Relaxed structures: Co2AgCu2Al5

One point defect at a time was put into Co2AgCu2Al5: Al vacancy (6-fold site); Cu interstitial. The perfect cell has 30 atoms. Its lattice was held, and the atoms relaxed.

A neutral Al vacancy (6-fold site) in Co2AgCu2Al5 (Cm), 30-atom cell, relaxed in r2SCAN:
29
Lattice="3.7468 0 -5.51 -6.0405 -6.0296 -0.2329 -6.0405 6.0296 -0.2329" pbc="T T T"
Co -8.292 0 -5.917
Co -2.396 -1.992 -5.649
Co -2.396 1.992 -5.649
Al -4.834 -1.981 -4.978
Al -4.834 1.981 -4.978
Al 1.308 0 -4.756
Al -1.54 -4.006 -4.522
Al -1.517 0 -4.52
Al -1.54 4.006 -4.522
Co -6.388 0 -4.091
Co -0.254 -2.01 -4.001
Co -0.254 2.01 -4.001
Cu -8.828 0 -3.541
Al -4.164 0 -3.298
Al -4.173 -4 -3.231
Cu -2.728 -2.009 -3.246
Cu -2.728 2.009 -3.246
Al -4.173 4 -3.231
Cu -5.571 -2.007 -2.66
Cu -5.571 2.007 -2.66
Cu 0.528 0 -2.448
Ag -8.11 -1.986 -1.965
Ag -8.11 1.986 -1.965
Ag -2.033 0 -1.738
Al -6.435 -4.02 -1.503
Al -6.451 0 -1.487
Al -6.435 4.02 -1.503
Al -3.827 -2.019 -0.86
Al -3.827 2.019 -0.86

A neutral Al vacancy (6-fold site) in Co2AgCu2Al5 (Cm), 30-atom cell, relaxed in PBEsol:
29
Lattice="3.7434 0 -5.5098 -6.0225 -6.0158 -0.2242 -6.0225 6.0158 -0.2242" pbc="T T T"
Co -8.25 0 -5.902
Co -2.372 -1.989 -5.65
Co -2.372 1.989 -5.65
Al -4.795 -1.965 -4.968
Al -4.795 1.965 -4.968
Al 1.332 0 -4.75
Al -1.53 -3.996 -4.516
Al -1.511 0 -4.516
Al -1.53 3.996 -4.516
Co -6.351 0 -4.104
Co -0.245 -2.003 -4.002
Co -0.245 2.003 -4.002
Cu -8.773 0 -3.518
Al -4.16 -3.995 -3.199
Cu -2.703 -2.003 -3.247
Al -4.158 0 -3.24
Cu -2.703 2.003 -3.247
Al -4.16 3.995 -3.199
Cu -5.571 -2.005 -2.66
Cu -5.571 2.005 -2.66
Cu 0.515 0 -2.45
Ag -8.091 -1.991 -1.948
Ag -8.091 1.991 -1.948
Ag -2.029 0 -1.731
Al -6.434 -4.012 -1.486
Al -6.462 0 -1.48
Al -6.434 4.012 -1.486
Al -3.803 -2.006 -0.864
Al -3.803 2.006 -0.864

A neutral Cu interstitial in Co2AgCu2Al5 (Cm), 30-atom cell, relaxed in r2SCAN:
31
Lattice="3.7468 0 -5.51 -6.0405 -6.0296 -0.2329 -6.0405 6.0296 -0.2329" pbc="T T T"
Co -2.381 -1.985 -5.653
Co -2.381 1.985 -5.653
Cu -4.07 0 -5.567
Co 3.647 0 -5.423
Al -4.787 -2.211 -4.936
Al -4.787 2.211 -4.936
Al 1.254 0 -4.714
Al -1.549 -4.014 -4.52
Al -1.533 0 -4.51
Al -1.549 4.014 -4.52
Co -6.27 0 -4.246
Co -0.25 -2 -4.009
Co -0.25 2 -4.009
Cu -8.735 0 -3.517
Al -4.178 -4.072 -3.175
Cu -2.695 -2.054 -3.229
Al -4.126 0 -3.216
Cu -2.695 2.054 -3.229
Al -4.178 4.072 -3.175
Cu -5.583 -2.073 -2.685
Cu -5.583 2.073 -2.685
Cu 0.368 0 -2.459
Ag -8.114 -1.958 -1.928
Ag -8.114 1.958 -1.928
Al -6.209 0 -1.681
Ag -2.102 0 -1.694
Al -6.499 -4.015 -1.463
Al -6.499 4.015 -1.463
Al -9.993 0 -1.149
Al -3.857 -1.974 -0.875
Al -3.857 1.974 -0.875

A neutral Cu interstitial in Co2AgCu2Al5 (Cm), 30-atom cell, relaxed in PBEsol:
31
Lattice="3.7434 0 -5.5098 -6.0225 -6.0158 -0.2242 -6.0225 6.0158 -0.2242" pbc="T T T"
Co -2.36 -1.977 -5.651
Co -2.36 1.977 -5.651
Cu -4.046 0 -5.536
Co 3.649 0 -5.43
Al -4.739 -2.229 -4.925
Al -4.739 2.229 -4.925
Al 1.276 0 -4.707
Al -1.535 -4.004 -4.516
Al -1.52 0 -4.506
Al -1.535 4.004 -4.516
Co -6.242 0 -4.238
Co -0.238 -1.993 -4.012
Co -0.238 1.993 -4.012
Cu -8.686 0 -3.509
Cu -2.666 -2.051 -3.224
Al -4.116 0 -3.189
Cu -2.666 2.051 -3.224
Al -4.171 -4.068 -3.131
Al -4.171 4.068 -3.131
Cu -5.584 -2.071 -2.686
Cu -5.584 2.071 -2.686
Cu 0.347 0 -2.462
Ag -8.095 -1.946 -1.91
Ag -8.095 1.946 -1.91
Al -6.213 0 -1.683
Ag -2.105 0 -1.686
Al -6.506 -4.003 -1.449
Al -6.506 4.003 -1.449
Al -9.953 0 -1.141
Al -3.836 -1.974 -0.882
Al -3.836 1.974 -0.882
